Computed properties of MgTa2Pt4Zn (R-3m)

This crystal was derived from MgHf2Pt4Zn (R-3m) by replacing Hf by Ta.

How was it computed?
The geometry is from r2SCAN (our DFT code, 500 eV cutoff) under symmetry constraints. Single-point runs followed with the hybrid HSE06 (our DFT code). Values from PBEsol (our DFT code) and the machine-learned potential PET-OMat-S follow a separate relaxation.

Computing times, on virtual CPUs of a shared AMD EPYC server
Method | k-points | One run
r2SCAN (our DFT code) | 9×9×9 | 61 s on 1 CPU
r2SCAN (VASP) | 9×9×9 | not given
PBEsol (our DFT code) | 9×9×9 | 51 s on 1 CPU
MS-PBEl (VASP) | 9×9×9 | not given
r2SCAN+SOC (our DFT code) | 9×9×9 | 1.9 min on 2 CPUs
HSE06 (our DFT code) | 7×7×7 | 32 s on 8 CPUs
PET-OMat-S | n/a | under 1 s on 1 CPU
One run is the wall time to compute the 8-atom cell from scratch, at fixed geometry with those k-points, plus any analysis of its bands, orbitals and charges, which differs between methods.

A machine-learned potential finds that this structure, once disturbed, distorts and gains at least 36 meV per atom. HSE06 tends to make a metal's bands too wide and its moments too large, so a GGA is often nearer to measurement. The density of states is a broadened average over interpolated bands, and can be 20% or more from the value at the Fermi level itself.

Where are the atoms?
data_MgTa2Pt4Zn
_symmetry_space_group_name_H-M 'R-3m'
_symmetry_Int_Tables_number 166
_cell_length_a 4.502
_cell_length_b 4.502
_cell_length_c 21.857
_cell_angle_alpha 90
_cell_angle_beta 90
_cell_angle_gamma 120
loop_
_atom_site_label
_atom_site_fract_x
_atom_site_fract_y
_atom_site_fract_z
Mg1 0 0 0
Zn1 0 0 0.5
Ta1 0 0 0.2469
Pt1 0 0 0.1203
Pt2 0 0 0.3754

What does the calculation predict?
Property | r2SCAN | HSE06 | PBEsol | PET-OMat-S
Formation energy (eV/atom) | −0.604 | n/a | −0.537 | −0.562
Volume per atom (Å³) | 15.99 | n/a | 15.78 | 16.36
Density of states at E_F (states/eV per atom) | 0.59 | 0.45 | 0.66 | n/a
Highest phonon at Γ (cm⁻¹) | n/a | n/a | 337 | 312

It has no band gap in r2SCAN, and the states at the Fermi level are mainly Ta d and Pt d. It has none in HSE06 either.

What is known of its stability?
At 0 K, PBEsol finds it unstable, with imaginary vibration at the zone centre (down to 38i cm⁻¹).